Relaxed structures: CaLaAgTe3

In CaLaAgTe3, every Te atom was replaced by S or Se. Each began in the structure of CaLaAgTe3, and the atoms and the lattice relaxed within its symmetry.

CaLaAgTe3 (P21/m), relaxed in LDA (CP2K):
{"group": "P2_1/m", "cell": {"a": 8.743, "b": 4.306, "c": 9.649, "beta": 102.75}, "sites": [["Ag", "2e", 0.0797, 0.75, 0.0807], ["Ca", "2e", 0.3306, 0.25, 0.3359], ["La", "2e", 0.1858, 0.75, 0.7459], ["Te", "2e", 0.0864, 0.75, 0.3725], ["Te", "2e", 0.2587, 0.25, 0.0065], ["Te", "2e", 0.4191, 0.25, 0.6627]]}

CaLaAgS3 (P21/m), relaxed in PBEsol (our DFT code):
{"group": "P2_1/m", "cell": {"a": 8.089, "b": 3.95, "c": 8.71, "beta": 102.81}, "sites": [["Ag", "2e", 0.0989, 0.75, 0.0894], ["Ca", "2e", 0.3368, 0.25, 0.3354], ["La", "2e", 0.1863, 0.75, 0.73], ["S", "2e", 0.0903, 0.75, 0.3721], ["S", "2e", 0.2457, 0.25, 0.9929], ["S", "2e", 0.4177, 0.25, 0.6595]]}

CaLaAgS3 (P21/m), relaxed in LDA (CP2K):
{"group": "P2_1/m", "cell": {"a": 7.981, "b": 3.934, "c": 8.664, "beta": 103.34}, "sites": [["Ag", "2e", 0.0995, 0.75, 0.0885], ["Ca", "2e", 0.3335, 0.25, 0.3362], ["La", "2e", 0.1912, 0.75, 0.7331], ["S", "2e", 0.0878, 0.75, 0.3718], ["S", "2e", 0.2521, 0.25, 0.9972], ["S", "2e", 0.4214, 0.25, 0.6597]]}

CaLaAgSe3 (P21/m), relaxed in PBEsol (our DFT code):
{"group": "P2_1/m", "cell": {"a": 8.331, "b": 4.09, "c": 9.08, "beta": 102.9}, "sites": [["Ag", "2e", 0.0905, 0.75, 0.0866], ["Ca", "2e", 0.3329, 0.25, 0.336], ["La", "2e", 0.1873, 0.75, 0.7364], ["Se", "2e", 0.0869, 0.75, 0.373], ["Se", "2e", 0.2529, 0.25, 0.9986], ["Se", "2e", 0.419, 0.25, 0.662]]}

CaLaAgSe3 (P21/m), relaxed in LDA (CP2K):
{"group": "P2_1/m", "cell": {"a": 8.225, "b": 4.068, "c": 9.031, "beta": 103.3}, "sites": [["Ag", "2e", 0.0907, 0.75, 0.0857], ["Ca", "2e", 0.3303, 0.25, 0.3367], ["La", "2e", 0.1914, 0.75, 0.7393], ["Se", "2e", 0.0854, 0.75, 0.3728], ["Se", "2e", 0.2584, 0.25, 0.002], ["Se", "2e", 0.4225, 0.25, 0.6619]]}

CaLaAgSe3 (P21/m), held on the lattice of CaLaAgTe3, relaxed in r2SCAN (our DFT code):
{"group": "P2_1/m", "cell": {"a": 9.044, "b": 4.391, "c": 9.861, "beta": 102.66}, "sites": [["Ag", "2e", 0.0861, 0.75, 0.075], ["Ca", "2e", 0.338, 0.25, 0.3374], ["La", "2e", 0.1782, 0.75, 0.73], ["Se", "2e", 0.0885, 0.75, 0.3575], ["Se", "2e", 0.2297, 0.25, 0.9847], ["Se", "2e", 0.4029, 0.25, 0.6497]]}

CaLaAgSe3 (P21/m), held on the lattice of CaLaAgTe3, relaxed in PBEsol (our DFT code):
{"group": "P2_1/m", "cell": {"a": 8.848, "b": 4.327, "c": 9.686, "beta": 102.49}, "sites": [["Ag", "2e", 0.0867, 0.75, 0.0786], ["Ca", "2e", 0.3381, 0.25, 0.3351], ["La", "2e", 0.1768, 0.75, 0.7342], ["Se", "2e", 0.0869, 0.75, 0.3583], ["Se", "2e", 0.2319, 0.25, 0.9896], ["Se", "2e", 0.4012, 0.25, 0.6516]]}

CaLaAgSe3 (P21/m), held on the lattice of CaLaAgTe3, relaxed in LDA (CP2K):
{"group": "P2_1/m", "cell": {"a": 8.744, "b": 4.306, "c": 9.649, "beta": 102.75}, "sites": [["Ag", "2e", 0.0857, 0.75, 0.0774], ["Ca", "2e", 0.3369, 0.25, 0.3342], ["La", "2e", 0.1793, 0.75, 0.7366], ["Se", "2e", 0.0866, 0.75, 0.3578], ["Se", "2e", 0.2363, 0.25, 0.9926], ["Se", "2e", 0.4032, 0.25, 0.6509]]}
